Relaxed structures: SnGeTe2

One point defect at a time was put into SnGeTe2: Ge vacancy; Sn-on-Ge antisite. The perfect cell has 32 atoms. Its lattice was held, and the atoms relaxed.

A neutral Ge vacancy in SnGeTe2 (Fdd2), 32-atom cell, relaxed in r2SCAN:
{"group": "C2", "cell": {"a": 21.296, "b": 9.158, "c": 12.381, "beta": 125.55}, "sites": [["Ge", "2a", 0, 0.8108, 0], ["Ge", "4c", 0.1217, 0.5417, 0.8806], ["Ge", "4c", 0.1249, 0.0437, 0.3633], ["Ge", "4c", 0.2385, 0.8239, 0.7308], ["Sn", "2a", 0, 0.303, 0], ["Sn", "2b", 0, 0.8208, 0.5], ["Sn", "4c", 0.1227, 0.5602, 0.3775], ["Sn", "4c", 0.1255, 0.0632, 0.8693], ["Sn", "4c", 0.2492, 0.8094, 0.2415], ["Te", "4c", 0.0043, 0.8395, 0.2483], ["Te", "4c", 0.0048, 0.3386, 0.7514], ["Te", "4c", 0.1185, 0.5934, 0.1103], ["Te", "4c", 0.1276, 0.0824, 0.1367], ["Te", "4c", 0.1285, 0.6005, 0.6298], ["Te", "4c", 0.1303, 0.0717, 0.6302], ["Te", "4c", 0.244, 0.3412, 0.0032], ["Te", "4c", 0.2454, 0.8407, 0.496]]}

A neutral Ge vacancy in SnGeTe2 (Fdd2), 32-atom cell, relaxed in PBEsol:
{"group": "C2", "cell": {"a": 21.143, "b": 8.786, "c": 12.196, "beta": 125.23}, "sites": [["Ge", "2b", 0, 0.4505, 0.5], ["Ge", "4c", 0.123, 0.1731, 0.3756], ["Ge", "4c", 0.125, 0.6779, 0.8737], ["Ge", "4c", 0.2429, 0.4529, 0.2422], ["Sn", "2a", 0, 0.4489, 0], ["Sn", "2b", 0, 0.9454, 0.5], ["Sn", "4c", 0.1237, 0.1891, 0.8747], ["Sn", "4c", 0.1246, 0.6956, 0.375], ["Sn", "4c", 0.2496, 0.9464, 0.2507], ["Te", "4c", 0.0031, 0.9548, 0.2476], ["Te", "4c", 0.0032, 0.4568, 0.7472], ["Te", "4c", 0.1208, 0.2102, 0.6144], ["Te", "4c", 0.124, 0.7017, 0.6306], ["Te", "4c", 0.1295, 0.694, 0.1242], ["Te", "4c", 0.1302, 0.2163, 0.1361], ["Te", "4c", 0.2463, 0.4561, 0.0008], ["Te", "4c", 0.247, 0.9575, 0.5037]]}

A neutral Sn-on-Ge antisite in SnGeTe2 (Fdd2), 32-atom cell, relaxed in r2SCAN:
32
Lattice="9.153 0 -0.315 -4.3636 8.6631 6.3446 4.7894 -8.6631 6.0296" pbc="T T T"
Sn 8.157 -3.244 2.882
Ge 7.924 1.064 2.893
Te 6.093 3.183 2.875
Ge 3.347 -3.229 3.044
Te 1.508 -1.13 3.04
Te 6.089 -1.036 3.023
Sn 3.581 1.078 3.039
Te 1.544 3.317 3.112
Te 13.061 -7.641 5.89
Te 8.488 -7.508 5.888
Ge 10.342 -5.414 5.904
Te 8.417 1.053 5.89
Te 8.494 -3.321 6.046
Te 3.902 -3.188 6.045
Te 3.931 5.486 6.047
Sn 5.941 -5.414 6.055
Ge 5.77 -1.098 6.057
Sn 5.975 3.249 6.054
Sn 1.37 -1.101 6.217
Te 3.937 1.011 6.201
Sn 1.296 3.249 6.215
Sn 1.37 7.599 6.207
Te -0.73 5.444 6.364
Ge -3.382 7.596 6.38
Ge 8.166 -3.241 9.05
Te 6.308 -1.152 9.054
Sn 8.345 1.076 9.069
Sn 3.768 -3.242 9.227
Te 6.312 3.314 9.217
Ge 3.592 1.075 9.259
Te 1.756 3.181 9.293
Te 1.737 -1.014 9.382

A neutral Sn-on-Ge antisite in SnGeTe2 (Fdd2), 32-atom cell, relaxed in PBEsol:
32
Lattice="8.7812 0 -0.3022 -4.1809 8.6356 6.2455 4.6004 -8.6356 5.9433" pbc="T T T"
Sn 7.857 -3.235 2.843
Ge 7.682 1.062 2.848
Te 5.785 3.189 2.832
Ge 3.291 -3.221 3.004
Te 1.386 -1.11 2.989
Te 5.782 -1.048 2.994
Sn 3.466 1.077 2.997
Te 1.413 3.292 3.072
Te 12.472 -7.59 5.824
Te 8.092 -7.501 5.805
Ge 10.021 -5.397 5.821
Te 8.008 1.032 5.805
Te 3.736 5.478 5.948
Sn 5.751 -5.397 5.968
Te 8.098 -3.293 5.97
Te 3.685 -3.205 5.951
Ge 5.647 -1.114 5.969
Sn 5.773 3.238 5.967
Sn 1.367 -1.092 6.124
Te 3.742 0.998 6.126
Sn 1.311 3.238 6.121
Sn 1.367 7.569 6.113
Te -0.768 5.445 6.277
Ge -3.134 7.59 6.276
Ge 7.925 -3.234 8.924
Te 6 -1.138 8.921
Sn 8.048 1.074 8.943
Sn 3.657 -3.233 9.087
Ge 3.536 1.075 9.114
Te 6.001 3.287 9.094
Te 1.615 -1.021 9.25
Te 1.622 3.184 9.155
